Relaxed structures: Sc3RuCo2Ga3

In Sc3RuCo2Ga3, every Co atom was replaced by Fe, Rh or Ir. Each began in the structure of Sc3RuCo2Ga3, and the atoms and the lattice relaxed within its symmetry.

Sc3RuCo2Ga3 (P-62m), spin-polarized, relaxed in r2SCAN (GPAW) (doubtful):
{"group": "P-62m", "cell": {"a": 7.09, "c": 3.266}, "sites": [["Co", "2d", "1/3", "2/3", 0.5], ["Ga", "3g", 0, 0.2844, 0.5], ["Ru", "1a", 0, 0, 0], ["Sc", "3f", 0, 0.6099, 0]]}

Sc3RuIr2Ga3 (P-62m), held on the lattice of Sc3RuCo2Ga3, relaxed in PBEsol (VASP):
{"group": "P-62m", "cell": {"a": 7.038, "c": 3.204}, "sites": [["Ga", "3g", 0, 0.2768, 0.5], ["Ir", "2d", "1/3", "2/3", 0.5], ["Ru", "1a", 0, 0, 0], ["Sc", "3f", 0, 0.6123, 0]]}

Sc3RuIr2Ga3 (P-62m), held on the lattice of Sc3RuCo2Ga3, relaxed in r2SCAN (GPAW):
{"group": "P-62m", "cell": {"a": 7.09, "c": 3.266}, "sites": [["Ga", "3g", 0, 0.274, 0.5], ["Ir", "2d", "1/3", "2/3", 0.5], ["Ru", "1a", 0, 0, 0], ["Sc", "3f", 0, 0.6098, 0]]}
